Computed properties of HfZrVSe6 (P3m1)

HfZrVSe6 was derived from HfZrTiO6 (P3m1; itself made from ZrO2 by substitution) by replacing Ti by V, then replacing O by Se.

PBEsol: plane-wave DFT (VASP), gave the structure
r2SCAN: meta-GGA DFT (VASP), at the PBEsol geometry

Computing times, on virtual CPUs of a shared server
Method | k-points | One run
PBEsol (VASP) | 8×8×3 | 3.5 min on 12 CPUs
r2SCAN (VASP) | 8×8×3 | 14 min on 8 CPUs
One run is the wall time to compute the 9-atom cell from scratch, at fixed geometry with those k-points, plus any analysis of its bands, orbitals and charges, which differs between methods.

The cell's proportions changed by 33% as it relaxed. The density of states is a broadened average over interpolated bands, and can be 20% or more from the value at the Fermi level itself. The spins were started parallel, and another order may lie lower.

The crystal is trigonal (P3m1). Its primitive cell in JSON:
{"lattice_angstrom": [[4.1583, 0.0, 0.0], [-2.0791, 3.6012, 0.0], [0.0, 0.0, 13.3394]], "species": ["Se", "Se", "Se", "Se", "Se", "Se", "V", "Zr", "Hf"], "fractional": [[0.0, 0.0, 0.2698], [0.0, 0.0, 0.7384], [0.6667, 0.3333, 0.5943], [0.6667, 0.3333, 0.0659], [0.3333, 0.6667, 0.8678], [0.3333, 0.6667, 0.4633], [0.3333, 0.6667, 0.666], [0.0, 0.0, 0.9628], [0.6667, 0.3333, 0.3715]]}

Property | PBEsol | r2SCAN
Formation energy (eV/atom) | −0.811 | n/a
Spin moment per atom (μB) | 0.21 | 0.22
Volume per atom (Å³) | 22.19 | n/a
Density of states at E_F (states/eV per atom) | 0.51 | 0.31

It has no band gap in PBEsol, and the states at the Fermi level are mainly V d and Se p.